Relaxed structures: Ga3AlAs4

The amount of Ge in Ga3AlAs4 was varied, by putting it in place of one As atom (next to 4 Ga) in cells of 48, 32 and 16 atoms. In each cell the atoms and the lattice relaxed.

Ge substituting for As (next to 4 Ga) in Ga3AlAs4 (Amm2), 4.17% Ge, relaxed in PBEsol (GPAW):
{"group": "C2", "cell": {"a": 17.996, "b": 11.381, "c": 11.375, "beta": 108.46}, "sites": [["Al", "4c", 0.0833, 0.4166, 0.416], ["Al", "4c", 0.0834, 0.917, 0.9166], ["Al", "4c", 0.2495, 0.4168, 0.2497], ["As", "2a", 0, 0.7928, 0], ["As", "2b", 0, 0.2926, 0.5], ["As", "2b", 0, 0.792, 0.5], ["As", "4c", 0.0003, 0.5422, 0.7496], ["As", "4c", 0.0004, 0.0416, 0.2499], ["As", "4c", 0.1661, 0.7922, 0.333], ["As", "4c", 0.1662, 0.2932, 0.8329], ["As", "4c", 0.1665, 0.5417, 0.5829], ["As", "4c", 0.1666, 0.0415, 0.0839], ["As", "4c", 0.1669, 0.042, 0.584], ["As", "4c", 0.1669, 0.2918, 0.3338], ["As", "4c", 0.167, 0.7927, 0.8337], ["As", "4c", 0.1671, 0.5424, 0.0829], ["Ga", "4c", 0.0819, 0.4157, 0.9182], ["Ga", "4c", 0.0822, 0.169, 0.1642], ["Ga", "4c", 0.083, 0.1669, 0.667], ["Ga", "4c", 0.083, 0.6662, 0.1661], ["Ga", "4c", 0.0832, 0.9173, 0.4171], ["Ga", "4c", 0.0836, 0.6674, 0.667], ["Ga", "4c", 0.2492, 0.1675, 0.9995], ["Ga", "4c", 0.2498, 0.6671, 0.4996], ["Ga", "4c", 0.25, 0.9166, 0.2502], ["Ge", "2a", 0, 0.2922, 0]]}

Ge substituting for As (next to 4 Ga) in Ga3AlAs4 (Amm2), 6.25% Ge, relaxed in PBEsol (GPAW):
{"group": "Cmm2", "cell": {"a": 7.996, "b": 16.132, "c": 11.433}, "sites": [["Al", "4c", 0.25, 0.25, 0.4991], ["Al", "4d", 0.2496, 0.5, 0.0011], ["As", "2a", 0, 0, 0.3752], ["As", "2a", 0, 0, 0.8759], ["As", "2b", 0, 0.5, 0.8752], ["As", "4e", 0, 0.2492, 0.3743], ["As", "4e", 0, 0.2508, 0.8755], ["As", "8f", 0.2487, 0.1257, 0.6251], ["As", "8f", 0.2494, 0.3747, 0.1244], ["Ga", "4c", 0.25, 0.25, 0.0008], ["Ga", "4d", 0.2455, 0.5, 0.5029], ["Ga", "4e", 0, 0.1247, 0.2501], ["Ga", "4e", 0, 0.1255, 0.7525], ["Ga", "4e", 0, 0.3751, 0.7503], ["Ga", "4e", 0, 0.3757, 0.2523], ["Ge", "2b", 0, 0.5, 0.3716]]}

Ge substituting for As (next to 4 Ga) in Ga3AlAs4 (Amm2), 12.5% Ge, relaxed in PBEsol (GPAW):
16
Lattice="-4.043 4.017 -5.684 4.043 -4.017 -5.684 -4.0436 -4.0165 -5.684" pbc="T T T"
As -2.024 -4.027 -12.788
Ga -4.044 -3.989 -11.368
Ga -4.043 -0.027 -11.368
As 0 -6.025 -9.952
Ge -4.043 -2.008 -9.935
As 0 -2.008 -9.944
Ga -6.05 -2.008 -8.561
Ga -2.037 -2.008 -8.561
As -2.02 -4.006 -7.104
As 2.019 -4.006 -7.104
As -2.019 -0.01 -7.104
Al -4.043 0.004 -5.689
As 0 -2.008 -4.274
Ga -2.022 -2.008 -2.843
Ga 2.022 -2.008 -2.843
Al 0 -0.003 -0.005
